Relaxed structures from a DFT study of Mg on B's site in BN (P63/mmc)

They can include metastable forms and reference structures, such as a clean host or a free molecule. Learned potentials proposed many of the starting structures, and made any amorphous part.

A periodic cell (B47MgN48, charge -1), relaxed in r2SCAN+rVV10:
96
Lattice="3.7508 -6.4965 6.5286 -7.5016 0 6.5286 -5.001 -8.662 0" pbc="T T T"
Mg -4.798 -7.328 0.556
B -3.77 -5.007 1.606
B -1.302 -0.728 1.572
N -2.506 -5.775 1.69
B -1.264 -5.056 1.69
N -1.252 -3.608 1.718
B -0.005 -2.873 1.674
N -0.004 -1.438 1.658
B -3.719 -9.389 1.794
B -2.482 -7.245 1.81
B -2.505 -2.883 1.847
N -3.65 -8.002 1.938
N -3.75 -3.58 1.868
N -2.524 -1.456 1.853
B -3.757 -12.268 4.82
N -2.505 -11.547 4.793
B -2.506 -10.101 4.85
N 1.244 -5.051 4.793
N -5.004 -11.548 4.868
B -7.5 -10.105 4.918
B -5.003 -10.103 4.885
N -8.753 -9.382 4.916
N -6.252 -9.382 4.911
N -3.753 -9.384 4.89
N -1.252 -9.383 4.875
B -8.745 -7.941 4.873
B -6.249 -7.939 4.901
B -3.755 -7.938 4.883
B -1.255 -7.938 4.898
N -7.502 -7.217 4.889
N -5.003 -7.217 4.921
N -2.501 -7.217 4.923
N -0.002 -7.217 4.881
B -7.501 -5.775 4.878
B -5.002 -5.777 4.916
B -2.504 -5.775 4.921
B -0.006 -5.774 4.86
N -6.253 -5.052 4.906
N -3.753 -5.052 4.938
N -1.252 -5.052 4.907
B -6.253 -3.611 4.904
B -3.752 -3.611 4.934
B -1.252 -3.608 4.904
N -5.003 -2.886 4.935
N -2.502 -2.886 4.939
B -4.997 -1.447 4.903
N -2.68 -14.562 7.685
N -1.231 -12.061 7.734
B -3.776 -13.752 7.972
N -3.745 -12.275 7.981
B -2.481 -11.508 7.99
B -4.981 -11.56 8.105
N -6.247 -12.274 8.151
B -7.491 -11.555 8.155
N -9.973 -10.141 8.248
N -7.488 -10.114 8.163
N -4.997 -10.109 8.155
B -8.738 -9.392 8.231
B -6.241 -9.39 8.158
B -3.756 -9.372 8.224
N -6.237 -7.944 8.162
N -3.758 -7.928 8.227
B -7.484 -7.22 8.193
B -5 -7.213 8.175
N -7.501 -5.775 8.186
N -5.008 -5.771 8.162
N -2.514 -5.774 8.234
B -3.756 -5.057 8.171
B -1.261 -5.054 8.222
B -6.26 -5.048 8.168
N -6.252 -3.609 8.175
N -3.741 -3.621 8.157
B -4.991 -2.902 8.182
N -2.52 -10.074 8.269
B -1.258 -9.374 8.342
N -8.708 -7.949 8.26
N -1.267 -7.93 8.342
B -2.507 -7.215 8.264
B -0.011 -7.216 8.335
N -0.035 -5.774 8.262
B -7.485 -14.446 11.303
B -6.25 -12.265 11.346
B -8.756 -12.249 11.332
N -7.501 -11.546 11.316
N -5.004 -7.221 11.327
B -5.023 -5.783 11.344
N -8.749 -13.716 11.382
N -6.251 -13.713 11.353
N -5.002 -11.548 11.384
B -7.506 -10.101 11.371
B -5.004 -10.105 11.393
N -6.254 -9.383 11.389
N -3.753 -9.384 11.409
B -6.258 -7.941 11.378
B -3.757 -7.945 11.37
N -2.502 -7.219 11.376

A periodic cell (B47MgN48, charge +1, atomic moments summing to 1.5 μB), relaxed in r2SCAN+rVV10:
96
Lattice="3.7508 -6.4965 6.5286 -7.5016 0 6.5286 -5.001 -8.662 0" pbc="T T T"
B -3.743 -9.41 1.542
N -2.493 -5.772 1.509
B -1.243 -5.052 1.544
B -3.737 -5.039 1.512
N -3.748 -3.596 1.511
N -1.247 -3.612 1.532
B -2.494 -2.891 1.515
B 0.004 -2.896 1.533
N -2.51 -1.452 1.496
N 0.002 -1.455 1.486
B -1.254 -0.742 1.483
N -6.349 -7.992 1.625
B -2.477 -7.213 1.555
N -3.655 -7.999 1.732
N -5.007 -5.662 1.672
Mg -5.046 -7.215 2.907
B -3.749 -12.272 4.885
N -5.001 -11.548 4.911
N -2.498 -11.55 4.884
B -7.509 -10.109 4.944
B -2.492 -10.112 4.927
N -8.752 -9.384 4.911
N -1.248 -9.384 4.895
B -8.761 -7.943 4.929
B -1.24 -7.944 4.92
N 0.002 -7.218 4.87
B 0.002 -5.775 4.879
N -1.251 -5.052 4.911
N 1.249 -5.052 4.861
B -6.253 -3.599 4.922
B -3.752 -3.601 4.943
B -1.251 -3.608 4.912
N -5 -2.886 4.907
N -2.501 -2.886 4.918
B -5.005 -1.441 4.883
B -5 -10.114 4.985
N -6.252 -9.385 5.011
N -3.748 -9.386 5.003
N -7.504 -7.218 5.002
N -5 -7.218 5.031
N -2.496 -7.218 5.002
B -7.509 -5.77 4.975
B -2.493 -5.771 4.984
N -3.749 -5.051 5.011
N -6.252 -5.05 5
B -6.278 -7.955 5.087
B -3.723 -7.956 5.074
B -5.001 -5.743 5.083
B -3.78 -13.705 8.03
N -3.765 -12.262 8.03
N -6.258 -12.268 8.134
B -5.013 -11.543 8.1
B -2.523 -11.527 8.052
N -9.991 -10.122 8.09
N -7.501 -10.106 8.147
N -5.008 -10.102 8.143
N -2.513 -10.084 8.077
B -8.746 -9.388 8.12
B -3.764 -9.373 8.133
B -1.252 -9.377 8.078
N -8.735 -7.943 8.098
N -1.254 -7.938 8.105
B -7.492 -7.214 8.137
B -2.503 -7.214 8.148
B -0.006 -7.218 8.065
N -7.499 -5.775 8.128
N -0.024 -5.775 8.061
B -1.265 -5.046 8.122
N -6.25 -3.613 8.124
B -4.998 -2.9 8.13
B -7.506 -11.549 8.153
B -6.254 -9.381 8.159
N -6.249 -7.938 8.161
N -3.754 -7.933 8.16
B -5.002 -7.215 8.182
N -5.004 -5.774 8.175
N -2.508 -5.774 8.161
B -6.251 -5.052 8.153
B -3.754 -5.053 8.178
N -3.751 -3.614 8.164
B -7.505 -14.436 11.383
N -8.752 -13.715 11.365
N -6.251 -13.715 11.409
B -8.75 -12.275 11.387
B -6.252 -12.272 11.404
N -4.999 -11.55 11.422
N -7.5 -11.55 11.387
B -7.498 -10.108 11.39
B -5 -10.105 11.394
N -6.249 -9.384 11.375
N -3.749 -9.384 11.395
B -6.248 -7.941 11.376
B -3.752 -7.939 11.378
N -5 -7.217 11.369
N -2.501 -7.217 11.384
B -5 -5.773 11.375

A periodic cell (B47MgN48, atomic moments summing to 0.8 μB), relaxed in r2SCAN+rVV10:
96
Lattice="3.7508 -6.4965 6.5286 -7.5016 0 6.5286 -5.001 -8.662 0" pbc="T T T"
N -3.748 -3.587 1.534
B -2.5 -2.887 1.528
N 0.015 -1.464 1.538
N -2.505 -1.447 1.485
B -1.236 -0.742 1.461
B -3.705 -9.417 1.632
B -1.271 -5.067 1.614
N -1.256 -3.62 1.565
B -0.001 -2.901 1.564
B -2.501 -7.255 1.686
N -2.519 -5.788 1.673
B -3.777 -5.038 1.659
N -5.041 -5.63 1.838
N -3.646 -8.049 1.881
Mg -5.106 -7.268 2.82
B -3.747 -12.272 4.879
N -5 -11.548 4.901
N -2.498 -11.549 4.882
B -7.508 -10.109 4.921
B -2.493 -10.111 4.923
N -8.751 -9.383 4.895
N -1.248 -9.383 4.892
B -8.761 -7.941 4.922
B -1.242 -7.942 4.912
N 0.002 -7.218 4.863
B 0.003 -5.774 4.869
N -1.249 -5.052 4.901
N 1.251 -5.052 4.853
B -6.253 -3.601 4.923
B -3.751 -3.603 4.931
B -1.249 -3.609 4.898
N -5 -2.887 4.902
N -2.5 -2.886 4.903
B -5.004 -1.442 4.88
B -4.997 -10.113 4.964
N -6.251 -9.384 4.979
N -3.748 -9.386 4.994
B -3.723 -7.954 5.031
N -7.502 -7.217 4.983
N -5.001 -7.218 4.973
N -2.495 -7.217 4.994
B -7.508 -5.767 4.971
B -2.494 -5.771 4.966
B -4.999 -5.745 5.04
N -6.252 -5.049 5
N -3.748 -5.05 5.002
B -6.274 -7.953 5.054
N -2.607 -14.491 7.995
B -3.77 -13.687 8
B 0.002 -7.21 8.042
N -0.017 -5.766 8.045
N -6.252 -12.265 8.118
N -3.758 -12.242 8.071
B -7.499 -11.552 8.129
B -5.004 -11.535 8.105
B -2.505 -11.488 8.143
N -9.97 -10.152 8.066
N -7.491 -10.111 8.121
N -5.005 -10.091 8.126
N -2.521 -10.048 8.063
B -8.741 -9.396 8.1
B -6.251 -9.38 8.134
B -3.763 -9.353 8.104
B -1.25 -9.365 8.072
N -8.73 -7.952 8.093
N -6.246 -7.936 8.131
N -3.756 -7.916 8.128
N -1.25 -7.923 8.078
B -7.5 -7.223 8.127
B -2.498 -7.208 8.121
N -7.51 -5.781 8.146
N -2.501 -5.771 8.14
B -1.256 -5.043 8.107
N -6.25 -3.621 8.127
N -3.741 -3.626 8.132
B -4.989 -2.914 8.105
B -5.004 -7.207 8.153
N -5.008 -5.77 8.154
B -6.263 -5.056 8.15
B -3.75 -5.059 8.152
B -7.504 -14.435 11.394
N -8.75 -13.714 11.37
N -6.251 -13.715 11.412
B -8.749 -12.274 11.398
B -6.253 -12.271 11.415
N -7.5 -11.549 11.394
N -5 -11.549 11.432
B -7.499 -10.107 11.395
B -5.001 -10.104 11.402
N -6.249 -9.384 11.376
N -3.749 -9.383 11.401
B -6.248 -7.94 11.373
B -3.75 -7.938 11.381
N -4.999 -7.218 11.365
N -2.499 -7.218 11.385
B -4.997 -5.773 11.378

A periodic cell (B47MgN48, charge -3), relaxed in r2SCAN+rVV10:
96
Lattice="3.7508 -6.4965 6.5286 -7.5016 0 6.5286 -5.001 -8.662 0" pbc="T T T"
N -2.501 -5.795 1.43
N 0.017 -1.433 1.435
B -1.263 -5.069 1.54
B -3.768 -5.029 1.529
N -3.74 -3.582 1.468
N -1.242 -3.614 1.546
B -2.5 -2.889 1.481
B 0.008 -2.867 1.544
N -2.52 -1.469 1.479
B -1.28 -0.721 1.532
N -6.349 -8.022 1.74
N -4.98 -5.649 1.755
Mg -4.653 -7.421 2.369
B -3.722 -7.963 4.394
N -5.013 -7.211 4.778
N -2.49 -7.211 4.849
B -7.507 -10.094 4.916
B -4.987 -10.097 4.922
B -2.521 -10.106 4.905
N -6.256 -9.379 4.9
N -3.755 -9.396 4.869
N -1.256 -9.382 4.868
B -6.253 -7.926 4.873
B -1.263 -7.927 4.884
N -7.508 -7.21 4.911
N 0.002 -7.213 4.927
B -7.51 -5.77 4.888
B -5.01 -5.782 4.864
B -2.498 -5.793 4.896
B 0.001 -5.77 4.943
N -3.753 -5.052 4.873
N -6.26 -5.047 4.908
N -1.252 -5.048 4.941
B -6.258 -3.606 4.876
B -3.756 -3.612 4.878
B -1.252 -3.607 4.941
N -5.005 -2.889 4.87
N -2.507 -2.883 4.915
B -5.021 -1.435 4.947
B -3.753 -12.269 4.974
N -2.506 -11.551 4.966
N -5.008 -11.549 4.968
N -8.759 -9.378 4.952
B -8.771 -7.922 4.96
N 1.247 -5.049 4.963
N -11.06 -8.048 7.17
B -11.194 -9.365 7.836
B -9.982 -7.273 7.813
N -9.97 -10.129 8.08
N -2.511 -10.075 8.117
B -8.73 -9.397 8.114
B -1.25 -9.378 8.072
N -8.715 -7.958 8.075
N -1.262 -7.935 8.105
B -0.006 -7.224 8.084
N -7.497 -5.777 8.142
N -0.034 -5.784 8.139
N -6.246 -3.61 8.148
B -3.749 -13.751 8.227
N -6.245 -12.277 8.227
B -7.489 -11.559 8.229
B -4.977 -11.564 8.229
B -2.469 -11.535 8.217
N -7.482 -10.118 8.209
N -4.995 -10.111 8.208
B -6.237 -9.391 8.211
B -3.75 -9.375 8.154
N -6.242 -7.946 8.209
N -3.756 -7.932 8.18
B -7.493 -7.225 8.157
B -4.999 -7.217 8.195
B -2.505 -7.216 8.156
N -5.005 -5.774 8.211
N -2.512 -5.776 8.19
B -3.752 -5.057 8.227
B -1.259 -5.061 8.194
B -6.254 -5.05 8.177
N -3.741 -3.617 8.233
B -4.989 -2.89 8.171
N -3.742 -12.278 8.258
N -5.007 -11.541 11.396
B -7.515 -10.107 11.435
B -5.008 -10.102 11.396
N -6.257 -9.379 11.414
N -3.757 -9.383 11.392
B -6.259 -12.281 11.487
N -7.509 -11.547 11.499
B -6.248 -7.931 11.458
B -3.741 -7.93 11.485
N -5.002 -7.214 11.507
N -6.245 -13.699 11.575
B -8.761 -12.291 11.576
N -2.506 -7.235 11.572
B -4.987 -5.759 11.578
N -8.764 -13.709 11.684
B -7.486 -14.446 12.107

A periodic cell (B47MgN48, charge -2, atomic moments summing to 0.4 μB), relaxed in r2SCAN+rVV10:
96
Lattice="3.7508 -6.4965 6.5286 -7.5016 0 6.5286 -5.001 -8.662 0" pbc="T T T"
N -2.499 -5.796 1.416
N 0.018 -1.435 1.421
B -1.259 -5.063 1.532
B -3.771 -5.026 1.524
N -1.247 -3.611 1.534
B -2.506 -2.885 1.46
B 0.005 -2.874 1.536
N -2.521 -1.465 1.46
B -1.283 -0.719 1.531
N -6.343 -8.025 1.781
N -4.973 -5.651 1.786
Mg -4.658 -7.417 2.411
B -3.731 -7.955 4.588
N -5.016 -7.209 4.766
B -5.012 -5.767 4.849
N -5.007 -11.551 4.939
N -2.504 -11.552 4.95
B -7.51 -10.096 4.916
B -4.999 -10.106 4.912
B -2.51 -10.112 4.899
N -6.255 -9.379 4.902
N -3.756 -9.399 4.872
N -1.254 -9.384 4.864
B -6.267 -7.933 4.86
B -1.252 -7.935 4.874
N -7.512 -7.211 4.899
N -2.488 -7.208 4.854
N 0.002 -7.214 4.901
B -7.51 -5.77 4.874
B -2.497 -5.778 4.886
B 0.005 -5.77 4.922
N -3.753 -5.052 4.872
N -6.259 -5.045 4.884
N -1.249 -5.047 4.911
B -6.255 -3.602 4.865
B -3.758 -3.609 4.873
B -1.256 -3.605 4.918
N -5.003 -2.883 4.867
N -2.508 -2.882 4.904
B -3.751 -12.272 4.956
N -8.76 -9.382 4.967
B -8.773 -7.928 4.974
N 1.25 -5.051 4.952
B -5.025 -1.432 4.961
N -9.995 -7.205 5.088
N -6.261 -0.732 5.082
N -11.067 -8.048 7.247
B -11.193 -9.41 7.767
B -9.949 -7.256 7.757
N 0.007 -10.079 7.975
N -9.973 -10.133 8.08
N -2.511 -10.081 8.106
B -8.732 -9.396 8.116
B -1.254 -9.375 8.056
N -8.715 -7.952 8.075
N -1.265 -7.932 8.089
B -0.009 -7.22 8.072
N -7.5 -5.777 8.143
N -0.028 -5.78 8.133
N -6.249 -3.61 8.15
B -3.745 -13.749 8.241
N -6.247 -12.277 8.228
B -7.489 -11.558 8.236
B -4.98 -11.562 8.231
B -2.467 -11.538 8.23
N -7.488 -10.115 8.216
N -4.995 -10.108 8.206
B -6.239 -9.392 8.214
B -3.748 -9.376 8.151
N -6.24 -7.945 8.216
N -3.759 -7.933 8.17
B -7.485 -7.222 8.164
B -4.998 -7.213 8.205
B -2.508 -7.214 8.15
N -5.008 -5.771 8.219
N -2.511 -5.773 8.188
B -6.256 -5.05 8.181
B -3.753 -5.058 8.231
B -1.257 -5.06 8.19
N -3.742 -3.617 8.243
B -4.99 -2.899 8.18
N -3.742 -12.276 8.269
N -5.006 -11.545 11.394
B -7.508 -10.11 11.431
B -5.005 -10.104 11.387
N -6.254 -9.381 11.401
N -3.755 -9.383 11.387
B -6.246 -7.934 11.445
B -6.257 -12.281 11.5
N -7.507 -11.548 11.504
B -3.743 -7.932 11.496
N -5.002 -7.215 11.508
B -8.758 -12.291 11.579
B -4.986 -5.761 11.582
N -8.763 -13.709 11.707
B -7.495 -14.439 12.121

A periodic cell (B99MgN100, charge -1), relaxed in r2SCAN+rVV10:
200
Lattice="12.5026 0 0 6.2513 10.8276 0 0 0 13.0573" pbc="T T T"
Mg 12.703 1.332 0.558
N 11.073 0.589 1.133
N 12.53 3.104 1.162
B 9.983 1.401 1.43
N 10.012 2.882 1.437
B 11.28 3.647 1.437
B 17.452 10.095 1.548
N 7.506 2.888 1.637
B 8.773 3.597 1.581
B 13.738 3.659 1.566
N 8.754 5.05 1.635
N 6.254 5.052 1.646
N 3.788 0.717 1.745
N 6.255 0.72 1.705
N 8.725 0.719 1.724
B 5.014 1.442 1.702
B 7.499 1.442 1.698
N 2.497 2.89 1.676
N 5.006 2.889 1.684
B 3.741 3.603 1.694
B 6.256 3.608 1.657
N 3.754 5.055 1.716
N 11.241 5.081 1.72
B 5.002 5.775 1.689
B 7.506 5.772 1.655
B 10.002 5.779 1.693
N 5.002 7.216 1.71
N 7.504 7.215 1.678
N 10.006 7.217 1.699
B 8.76 7.932 1.695
B 11.253 7.942 1.725
B 6.252 7.953 1.683
N 6.247 9.387 1.655
N 8.774 9.356 1.738
N 11.26 9.381 1.713
B 10.01 10.102 1.737
B 12.503 10.106 1.729
B 2.513 1.418 1.808
N 13.765 5.092 1.81
B 12.501 5.785 1.768
B 15.007 5.785 1.792
N 12.501 7.229 1.764
N 15.001 7.221 1.801
B 13.751 7.942 1.783
B 16.248 7.933 1.789
N 13.744 9.382 1.768
N 16.227 9.356 1.805
B 7.53 10.108 1.797
B 14.994 10.103 1.768
N 1.345 0.666 1.937
B 1.248 0.724 4.875
B 3.748 0.724 4.917
B 6.251 0.724 4.921
B 8.753 0.723 4.898
B 11.255 0.724 4.882
N 2.501 1.445 4.918
N 5.001 1.445 4.929
N 7.501 1.445 4.914
N 10.002 1.444 4.887
N 12.501 1.445 4.902
B 2.499 2.887 4.908
B 5 2.888 4.917
B 7.502 2.888 4.898
B 10.003 2.887 4.875
B 12.502 2.885 4.885
N 3.751 3.61 4.928
N 6.251 3.61 4.915
N 8.752 3.61 4.891
N 11.252 3.61 4.889
N 13.752 3.609 4.913
B 3.75 5.053 4.929
B 6.251 5.053 4.911
B 8.752 5.053 4.896
B 11.252 5.052 4.899
B 13.752 5.051 4.92
N 5.001 5.775 4.93
N 7.501 5.775 4.911
N 10.001 5.775 4.912
N 12.502 5.775 4.933
N 15.003 5.775 4.946
B 5.001 7.22 4.924
B 7.501 7.219 4.91
B 10.001 7.219 4.918
B 12.502 7.218 4.936
B 15.004 7.219 4.943
N 6.251 7.941 4.92
N 8.751 7.941 4.922
N 11.251 7.941 4.937
N 16.254 7.941 4.942
B 6.251 9.387 4.901
B 8.749 9.386 4.911
B 11.25 9.385 4.931
B 13.753 9.385 4.936
B 16.255 9.386 4.915
N 7.501 10.105 4.914
N 10.001 10.107 4.929
N 12.502 10.107 4.939
N 15.003 10.107 4.93
N 17.504 10.107 4.906
N 13.752 7.941 4.953
N 1.25 0.722 8.137
N 3.75 0.722 8.15
N 8.751 0.722 8.141
N 11.252 0.722 8.125
B 2.501 1.444 8.135
B 7.501 1.444 8.147
B 10.001 1.444 8.127
B 12.502 1.444 8.118
N 2.5 2.888 8.14
N 7.501 2.888 8.149
N 10.002 2.888 8.126
N 12.502 2.888 8.126
B 3.751 3.61 8.15
B 8.751 3.61 8.139
B 11.251 3.61 8.127
B 13.753 3.61 8.134
N 8.752 5.053 8.148
N 11.252 5.053 8.141
N 13.753 5.053 8.149
B 10.002 5.775 8.147
B 12.502 5.775 8.149
B 6.251 7.94 8.148
N 6.251 9.384 8.138
N 8.752 9.384 8.148
N 16.253 9.384 8.147
B 7.501 10.105 8.134
B 15.003 10.106 8.148
B 17.503 10.106 8.133
N 6.251 0.722 8.158
B 5.001 1.444 8.152
N 5.001 2.888 8.156
B 6.251 3.61 8.154
N 3.751 5.053 8.16
N 6.251 5.053 8.159
B 5.001 5.775 8.159
B 7.501 5.775 8.153
B 15.003 5.775 8.156
N 5.001 7.219 8.159
N 7.501 7.219 8.154
N 10.002 7.219 8.157
N 12.502 7.219 8.164
N 15.003 7.219 8.165
B 8.751 7.94 8.15
B 11.252 7.94 8.16
B 13.752 7.941 8.163
B 16.253 7.941 8.155
N 11.252 9.384 8.164
N 13.752 9.384 8.163
B 10.002 10.106 8.15
B 12.502 10.106 8.16
B 1.267 0.712 11.282
B 11.232 0.712 11.321
N 2.502 1.444 11.332
N 9.997 1.445 11.289
B 2.502 2.894 11.346
B 9.998 2.889 11.326
B 12.501 2.91 11.319
N 11.249 3.613 11.292
N 13.755 3.613 11.299
B 6.246 9.379 11.347
N 7.501 10.104 11.333
N 17.501 10.101 11.296
B 3.756 0.721 11.403
B 6.252 0.722 11.442
B 8.749 0.722 11.374
N 5 1.444 11.428
N 7.5 1.444 11.409
N 12.506 1.442 11.369
B 5 2.889 11.427
B 7.5 2.889 11.409
N 3.749 3.611 11.401
N 6.249 3.61 11.428
N 8.749 3.611 11.37
B 3.749 5.055 11.431
B 6.249 5.054 11.438
B 8.75 5.053 11.409
B 11.251 5.056 11.374
B 13.752 5.057 11.384
N 4.999 5.776 11.438
N 7.5 5.776 11.428
N 10.001 5.775 11.408
N 12.501 5.775 11.405
N 15.001 5.776 11.428
B 4.998 7.218 11.43
B 7.5 7.218 11.427
B 10.002 7.218 11.441
N 6.249 7.94 11.401
N 8.751 7.94 11.428
N 16.251 7.941 11.428
B 8.755 9.38 11.404
B 16.249 9.382 11.383
N 10.001 10.106 11.422
N 15.002 10.106 11.406
B 12.502 7.219 11.452
B 15.001 7.22 11.451
N 11.251 7.941 11.454
N 13.752 7.941 11.458
B 11.253 9.383 11.456
B 13.752 9.385 11.452
N 12.502 10.106 11.455

A periodic cell (B99MgN100, charge +1, atomic moments summing to 1.5 μB), relaxed in r2SCAN+rVV10:
200
Lattice="12.5026 0 0 6.2513 10.8276 0 0 0 13.0573" pbc="T T T"
N 8.733 0.72 1.547
B 9.975 1.45 1.526
N 2.509 2.892 1.518
N 9.991 2.893 1.514
B 11.231 3.63 1.538
B 13.772 3.628 1.537
N 13.759 5.069 1.547
N 6.252 9.374 1.51
N 16.242 9.369 1.536
B 7.509 10.078 1.55
B 17.496 10.081 1.522
N 3.768 0.72 1.569
N 6.251 0.721 1.605
B 5.011 1.448 1.592
B 7.491 1.449 1.583
B 2.527 1.451 1.554
N 5.004 2.889 1.594
N 7.497 2.89 1.595
B 3.76 3.614 1.556
B 6.25 3.613 1.601
B 8.742 3.615 1.563
N 3.754 5.054 1.579
N 6.25 5.053 1.606
N 8.747 5.055 1.596
N 11.244 5.069 1.556
B 5.003 5.774 1.589
B 7.497 5.773 1.6
B 9.992 5.781 1.587
B 12.501 5.783 1.567
B 15.012 5.781 1.567
N 5.002 7.215 1.574
N 7.501 7.214 1.591
N 10.002 7.218 1.606
N 12.502 7.221 1.597
N 15.002 7.219 1.582
B 6.252 7.93 1.551
B 8.753 7.928 1.588
B 11.251 7.939 1.602
B 13.752 7.94 1.59
B 16.252 7.929 1.562
N 8.762 9.369 1.566
N 11.254 9.382 1.608
N 13.75 9.383 1.593
B 10.009 10.101 1.585
B 12.502 10.106 1.601
B 14.996 10.102 1.559
N 1.35 0.663 1.741
N 11.155 0.667 1.677
N 12.501 3.002 1.711
Mg 12.474 1.442 2.935
B 6.252 0.72 4.909
N 5.002 1.443 4.92
N 7.502 1.443 4.918
B 5.003 2.887 4.921
B 7.501 2.887 4.92
N 3.75 3.608 4.939
N 6.252 3.608 4.901
N 8.754 3.608 4.939
B 3.752 5.054 4.918
B 6.252 5.053 4.901
B 8.752 5.054 4.92
N 5.001 5.775 4.899
N 7.503 5.775 4.9
N 10.003 5.775 4.918
N 12.503 5.776 4.934
N 15.003 5.776 4.915
B 5 7.217 4.917
B 7.503 7.217 4.919
B 10.005 7.219 4.908
B 12.503 7.222 4.904
B 15.002 7.22 4.904
N 6.252 7.941 4.938
N 8.753 7.94 4.919
N 11.253 7.94 4.897
N 13.753 7.94 4.894
N 16.253 7.94 4.914
B 11.256 9.382 4.907
B 13.751 9.382 4.904
N 10.004 10.105 4.938
N 12.503 10.105 4.897
N 15.003 10.105 4.933
B 3.761 0.718 4.966
B 8.743 0.718 4.962
N 2.504 1.443 5.037
N 10 1.443 5.033
N 12.503 1.444 5.041
B 2.509 2.892 5.016
B 9.995 2.892 5.014
N 11.252 3.612 5.033
N 13.754 3.612 5.036
B 11.252 5.063 4.963
B 13.755 5.063 4.962
B 6.252 9.375 5.014
B 8.761 9.377 4.965
B 16.245 9.377 4.96
N 7.504 10.103 5.035
N 17.502 10.103 5.034
B 1.279 0.706 5.105
B 11.225 0.705 5.11
B 12.504 2.92 5.107
N 1.25 0.722 8.195
N 3.751 0.722 8.187
N 6.252 0.722 8.173
N 8.752 0.722 8.183
N 11.253 0.722 8.193
B 2.503 1.444 8.199
B 5.002 1.444 8.181
B 7.501 1.444 8.18
B 10 1.444 8.197
B 12.503 1.444 8.209
N 2.501 2.888 8.193
N 5.001 2.888 8.175
N 7.502 2.888 8.175
N 10.002 2.888 8.192
N 12.503 2.887 8.194
B 3.752 3.61 8.184
B 6.252 3.61 8.173
B 8.751 3.61 8.184
B 11.251 3.611 8.198
B 13.754 3.611 8.197
N 3.751 5.053 8.172
N 6.252 5.053 8.167
N 8.752 5.053 8.175
N 11.252 5.053 8.184
N 13.753 5.053 8.183
B 5.002 5.774 8.171
B 7.501 5.774 8.172
B 10.001 5.775 8.18
B 12.503 5.775 8.182
B 15.004 5.775 8.177
N 5.001 7.218 8.17
N 7.502 7.218 8.173
N 10.002 7.218 8.173
N 12.503 7.218 8.169
N 15.004 7.218 8.168
B 6.252 7.939 8.181
B 8.752 7.939 8.18
B 11.252 7.94 8.173
B 13.753 7.94 8.171
B 16.254 7.939 8.175
N 6.252 9.384 8.19
N 8.752 9.384 8.185
N 11.252 9.384 8.172
N 13.753 9.384 8.169
N 16.254 9.384 8.18
B 7.502 10.104 8.198
B 10.003 10.105 8.185
B 12.503 10.106 8.173
B 15.003 10.105 8.181
B 17.503 10.104 8.195
B 1.25 0.722 11.415
B 3.752 0.722 11.415
B 6.252 0.722 11.409
B 8.752 0.722 11.408
B 11.254 0.723 11.412
N 2.501 1.443 11.423
N 5.001 1.444 11.414
N 7.502 1.444 11.41
N 10.003 1.443 11.416
N 12.503 1.444 11.405
B 2.501 2.887 11.415
B 5.002 2.887 11.408
B 7.502 2.887 11.408
B 10.002 2.887 11.415
B 12.503 2.886 11.415
N 3.751 3.609 11.409
N 6.252 3.609 11.409
N 8.752 3.609 11.412
N 11.253 3.609 11.421
N 13.753 3.609 11.419
B 3.751 5.053 11.403
B 6.252 5.053 11.405
B 8.752 5.053 11.409
B 11.252 5.053 11.413
B 13.753 5.053 11.409
N 5.001 5.774 11.404
N 7.502 5.775 11.409
N 10.002 5.775 11.413
N 12.503 5.775 11.411
N 15.003 5.774 11.405
B 5.001 7.218 11.4
B 7.502 7.218 11.406
B 10.002 7.218 11.411
B 12.503 7.219 11.408
B 15.003 7.218 11.401
N 6.252 7.94 11.405
N 8.752 7.94 11.412
N 11.252 7.94 11.413
N 13.753 7.94 11.406
N 16.254 7.94 11.401
B 6.252 9.383 11.409
B 8.753 9.383 11.414
B 11.253 9.384 11.412
B 13.753 9.384 11.405
B 16.253 9.384 11.403
N 7.502 10.106 11.418
N 10.002 10.106 11.417
N 12.503 10.106 11.412
N 15.003 10.106 11.405
N 17.504 10.106 11.412
